Relaxed structures: Li3TaO4

In Li3TaO4, a fraction x of the Li atoms was replaced by Na. Every composition used one cell of 8 atoms with 3 of these sites, and the atoms and the lattice relaxed.

Li3TaO4 (C2/m), relaxed in BLYP (SIESTA):
{"group": "C2/m", "cell": {"a": 10.147, "b": 3.106, "c": 5.237, "beta": 103.59}, "sites": [["Li", "2a", 0, 0, 0], ["Li", "4i", 0.2483, 0, 0.7923], ["O", "4i", 0.1096, 0, 0.3942], ["O", "4i", 0.1199, 0.5, 0.8545], ["Ta", "2d", 0, 0.5, 0.5]]}

NaLi2TaO4 (C2/m), relaxed in PBEsol (our DFT code) (doubtful: two programs disagree under PBEsol):
{"group": "C2/m", "cell": {"a": 10.706, "b": 3.101, "c": 5.624, "beta": 111.27}, "sites": [["Li", "4i", 0.2291, 0, 0.8071], ["Na", "2a", 0, 0, 0], ["O", "4i", 0.1053, 0, 0.4341], ["O", "4i", 0.1235, 0.5, 0.8555], ["Ta", "2d", 0, 0.5, 0.5]]}

NaLi2TaO4 (C2/m), relaxed in LDA (VASP):
{"group": "C2/m", "cell": {"a": 10.065, "b": 3.073, "c": 5.465, "beta": 107.44}, "sites": [["Li", "4i", 0.2383, 0, 0.7987], ["Na", "2a", 0, 0, 0], ["O", "4i", 0.1107, 0, 0.4204], ["O", "4i", 0.1251, 0.5, 0.8496], ["Ta", "2d", 0, 0.5, 0.5]]}

NaLi2TaO4 (C2/m), relaxed in r2SCAN+D3(BJ)-ATM (our DFT code):
{"group": "C2/m", "cell": {"a": 10.23, "b": 3.095, "c": 5.524, "beta": 108.0}, "sites": [["Li", "4i", 0.237, 0, 0.8001], ["Na", "2a", 0, 0, 0], ["O", "4i", 0.109, 0, 0.422], ["O", "4i", 0.1245, 0.5, 0.8482], ["Ta", "2d", 0, 0.5, 0.5]]}

NaLi2TaO4 (C2/m), relaxed in BLYP (SIESTA):
{"group": "C2/m", "cell": {"a": 11.347, "b": 3.175, "c": 5.802, "beta": 113.93}, "sites": [["Li", "4i", 0.2254, 0, 0.8131], ["Na", "2a", 0, 0, 0], ["O", "4i", 0.1013, 0, 0.4421], ["O", "4i", 0.1226, 0.5, 0.86], ["Ta", "2d", 0, 0.5, 0.5]]}

Na2LiTaO4 (Cm), relaxed in PBEsol (our DFT code):
{"group": "Cm", "cell": {"a": 10.529, "b": 3.101, "c": 5.715, "beta": 101.11}, "sites": [["Li", "2a", 0.2224, 0, 0.7394], ["Na", "2a", 0.2444, 0.5, 0.2231], ["Na", "2a", 0.4988, 0.5, 0.0014], ["O", "2a", 0.1107, 0, 0.4115], ["O", "2a", 0.1239, 0.5, 0.8171], ["O", "2a", 0.3986, 0, 0.1936], ["O", "2a", 0.4002, 0.5, 0.6077], ["Ta", "2a", 0.0011, 0.5, 0.5061]]}

Na2LiTaO4 (Cm), relaxed in LDA (VASP):
{"group": "Cm", "cell": {"a": 10.315, "b": 3.08, "c": 5.591, "beta": 102.31}, "sites": [["Li", "2a", 0.2298, 0, 0.7576], ["Na", "2a", 0.2423, 0.5, 0.2246], ["Na", "2a", 0.4989, 0.5, 0.9991], ["O", "2a", 0.1119, 0, 0.4106], ["O", "2a", 0.1248, 0.5, 0.8237], ["O", "2a", 0.3941, 0, 0.1789], ["O", "2a", 0.3975, 0.5, 0.6028], ["Ta", "2a", 0.0008, 0.5, 0.5028]]}

Na2LiTaO4 (Cm), relaxed in BLYP (SIESTA):
{"group": "Cm", "cell": {"a": 10.843, "b": 3.168, "c": 5.836, "beta": 100.83}, "sites": [["Li", "2a", 0.2191, 0, 0.7367], ["Na", "2a", 0.2455, 0.5, 0.2237], ["Na", "2a", 0.4984, 0.5, 0.0021], ["O", "2a", 0.1097, 0, 0.4099], ["O", "2a", 0.1231, 0.5, 0.8145], ["O", "2a", 0.3996, 0, 0.1982], ["O", "2a", 0.4033, 0.5, 0.609], ["Ta", "2a", 0.0013, 0.5, 0.506]]}

Na3TaO4 (C2/m), relaxed in PBEsol (our DFT code):
{"group": "C2/m", "cell": {"a": 10.894, "b": 3.128, "c": 5.69, "beta": 102.86}, "sites": [["Na", "2a", 0, 0, 0], ["Na", "4i", 0.2421, 0.5, 0.2303], ["O", "4i", 0.1013, 0, 0.4032], ["O", "4i", 0.1093, 0.5, 0.8197], ["Ta", "2d", 0, 0.5, 0.5]]}

Na3TaO4 (C2/m), relaxed in LDA (VASP):
{"group": "C2/m", "cell": {"a": 10.673, "b": 3.101, "c": 5.598, "beta": 102.62}, "sites": [["Na", "2a", 0, 0, 0], ["Na", "4i", 0.241, 0.5, 0.2284], ["O", "4i", 0.1033, 0, 0.4022], ["O", "4i", 0.1104, 0.5, 0.824], ["Ta", "2d", 0, 0.5, 0.5]]}

Na3TaO4 (C2/m), relaxed in r2SCAN+D3(BJ)-ATM (our DFT code):
{"group": "C2/m", "cell": {"a": 10.793, "b": 3.125, "c": 5.652, "beta": 102.8}, "sites": [["Na", "2a", 0, 0, 0], ["Na", "4i", 0.241, 0.5, 0.2292], ["O", "4i", 0.1024, 0, 0.4027], ["O", "4i", 0.1097, 0.5, 0.8213], ["Ta", "2d", 0, 0.5, 0.5]]}

Na3TaO4 (C2/m), relaxed in BLYP (SIESTA):
{"group": "C2/m", "cell": {"a": 11.153, "b": 3.2, "c": 5.801, "beta": 102.98}, "sites": [["Na", "2a", 0, 0, 0], ["Na", "4i", 0.243, 0.5, 0.231], ["O", "4i", 0.1002, 0, 0.4028], ["O", "4i", 0.109, 0.5, 0.8178], ["Ta", "2d", 0, 0.5, 0.5]]}
